Tetragonal Na2Zn2SbAs from first principles

This crystal was derived from NaCdAs (F-43m) by replacing 50% of the As by P in an ordered pattern, then replacing Cd by Zn, then replacing P by Sb.

How was it computed?
The geometry is from PBEsol (GPAW, 550 eV cutoff) under symmetry constraints. Values from the hybrid HSE06 (VASP) and the machine-learned potential SevenNet-l3i5 follow a separate relaxation.

Computing times, on virtual CPUs of a shared Intel Xeon server
Method | k-points | One run
PBEsol (GPAW) | 6×6×5 | 3 min on 2 CPUs
r2SCAN (GPAW) | 6×6×5 | 5.2 min on 4 CPUs
MS1 (VASP) | 6×6×5 | not given
HSE06 (VASP) | 4×4×3 | not given
SevenNet-l3i5 | n/a | under 1 s on 1 CPU
One run is the wall time to compute the 6-atom cell from scratch, at fixed geometry with those k-points, plus any analysis of its bands, orbitals and charges, which differs between methods. Semilocal runs correct the energies, forces and stresses of HSE06 (VASP) for a coarse k-mesh, and a single run's time leaves them out.

A machine-learned potential finds that this structure, once disturbed, distorts and gains at least 71 meV per atom. Spin-orbit coupling is left out of the properties listed below, though the crystal holds Sb. The HSE06 k-mesh is coarse, which can put its gap about 0.1 eV off.

Where are the atoms?
The crystal is tetragonal (P-4m2). Its primitive cell in JSON:
{"lattice_angstrom": [[0.0, -3.2162, 3.2162], [0.0, -3.2162, -3.2162], [6.4608, 0.0, 0.0]], "species": ["Na", "Na", "As", "Sb", "Zn", "Zn"], "fractional": [[0.0, 0.0, 0.9801], [0.5, 0.5, 0.5199], [0.0, 0.5, 0.75], [0.5, 0.0, 0.25], [0.0, 0.0, 0.5045], [0.5, 0.5, 0.9955]]}

What does the calculation predict?
Band gap (eV): PBEsol gives 0.00, HSE06 gives 0.54
Formation energy (eV/atom): PBEsol gives −0.184, HSE06 gives −0.311, SevenNet-l3i5 gives −0.246
Volume per atom (Å³): PBEsol gives 22.28, HSE06 gives 22.78, SevenNet-l3i5 gives 23.37
Harmonic-mean electron mass (m_e): HSE06 gives 0.041
Harmonic-mean hole mass (m_e): HSE06 gives 0.11

It has no band gap in PBEsol.

What is known of its stability?
At 0 K, PBEsol finds almost no stiffness against one strain.